Relaxed structures: Al3PAs2

One point defect at a time was put into Al3PAs2: P vacancy; As-on-P antisite; Al vacancy (next to 3 As and 1 P). The perfect cell has 24 atoms. Its lattice was held, and the atoms relaxed.

A neutral P vacancy in Al3PAs2 (P3m1), 24-atom cell, spin-polarized, relaxed in PBE (GPAW):
{"group": "P3m1", "cell": {"a": 8.003, "c": 9.805}, "sites": [["Al", "1a", 0, 0, 0.1927], ["Al", "1b", "1/3", "2/3", 0.919], ["Al", "1c", "2/3", "1/3", 0.5926], ["Al", "3d", 0.0029, 0.5015, 0.2481], ["Al", "3d", 0.1639, 0.3278, 0.5792], ["Al", "3d", 0.3335, 0.1668, 0.9344], ["As", "1b", "1/3", "2/3", 0.6614], ["As", "1c", "2/3", "1/3", 0.3358], ["As", "3d", 0.1597, 0.3194, 0.3229], ["As", "3d", 0.3287, 0.1644, 0.6783], ["P", "3d", 0.0028, 0.5014, 0.0034]]}

A neutral As-on-P antisite in Al3PAs2 (P3m1), 24-atom cell, relaxed in PBE (GPAW):
{"group": "P3m1", "cell": {"a": 8.003, "c": 9.805}, "sites": [["Al", "1a", 0, 0, 0.2505], ["Al", "1b", "1/3", "2/3", 0.9234], ["Al", "1c", "2/3", "1/3", 0.5803], ["Al", "3d", 0, 0.5, 0.243], ["Al", "3d", 0.1672, 0.3343, 0.5843], ["Al", "3d", 0.3403, 0.1702, 0.9212], ["As", "1a", 0, 0, 0.9997], ["As", "1b", "1/3", "2/3", 0.6717], ["As", "1c", "2/3", "1/3", 0.3285], ["As", "3d", 0.1676, 0.3352, 0.3321], ["As", "3d", 0.3348, 0.1674, 0.6687], ["P", "3d", 0.0003, 0.5001, 0.9994]]}

A neutral Al vacancy (next to 3 As and 1 P) in Al3PAs2 (P3m1), 24-atom cell, relaxed in PBE (GPAW):
{"group": "P3m1", "cell": {"a": 8.003, "c": 9.805}, "sites": [["Al", "1b", "1/3", "2/3", 0.9242], ["Al", "1c", "2/3", "1/3", 0.5859], ["Al", "3d", 0.0001, 0.5001, 0.2432], ["Al", "3d", 0.1663, 0.3326, 0.5802], ["Al", "3d", 0.3293, 0.1647, 0.9273], ["As", "1b", "1/3", "2/3", 0.6697], ["As", "1c", "2/3", "1/3", 0.3315], ["As", "3d", 0.1604, 0.3208, 0.327], ["As", "3d", 0.3316, 0.1658, 0.6712], ["P", "1a", 0, 0, 0.0018], ["P", "3d", 0.5003, 0.0005, 0.9992]]}
